Pd2PtCd2S8 (C2/m)

This crystal was built from Pd3Zn2O8 (C2/m) by replacing 33.3% of the Pd by Pt in an ordered pattern, then replacing Zn by Cd, then replacing O by S.

We optimised the atoms and lattice with plane-wave r2SCAN in VASP, keeping the symmetry. We then ran the hybrid HSE06 (VASP) on the result. For comparison we relaxed it with PBEsol (Quantum ESPRESSO).

Computing times, on virtual CPUs of a shared Intel Xeon server
Method | k-points | One run
r2SCAN (VASP) | 5×5×5 | not given
PBEsol (Quantum ESPRESSO) | 5×5×5 | 4.2 min on 8 CPUs
rSCAN (VASP) | 5×5×5 | not given
HSE06 (VASP) | 3×3×3 | not given
One run is the wall time to compute the 13-atom cell from scratch, at fixed geometry with those k-points, plus any analysis of its bands, orbitals and charges, which differs between methods.

Spin-orbit coupling is left out of the properties listed below, though the crystal holds Pt. The formation energy's elemental references include the S8 molecule.

The crystal is monoclinic (C2/m). Its primitive cell in POSCAR format:
Pd2PtCd2S8
1.0
6.0627 -3.6092 -0.0334
6.0627 3.6092 -0.0334
-1.3475 0 6.1022
S Cd Pt Pd
8 2 1 2
Direct
0.1034 0.1034 0.3749
0.8966 0.8966 0.6251
0.3824 0.3824 0.5518
0.6176 0.6176 0.4482
0.8867 0.3368 0.8649
0.1133 0.6632 0.1351
0.6632 0.1133 0.1351
0.3368 0.8867 0.8649
0.2949 0.2949 0.8816
0.7051 0.7051 0.1184
0 0 0
0.7539 0.2461 0.5
0.2461 0.7539 0.5

Cd has 5 S at 2.52 to 2.73 Å; Pd has 6 S at 2.39 to 2.40 Å; Pt has 6 S at 2.39 to 2.40 Å.

Property | Method and value
Band gap (eV) | r2SCAN gives 0.60, HSE06 gives 1.03, PBEsol gives 0.34
Formation energy (eV/atom) | r2SCAN gives −0.374, PBEsol gives −0.325
Volume per atom (Å³) | r2SCAN gives 20.52, PBEsol gives 19.91
Harmonic-mean hole mass (m_e) | PBEsol gives 1.04

In r2SCAN the gap is indirect; the valence edge is mainly S p; the conduction edge is mainly Pd d and S p.

At 0 K, the machine-learned potential SevenNet-l3i5 finds almost no stiffness against one strain.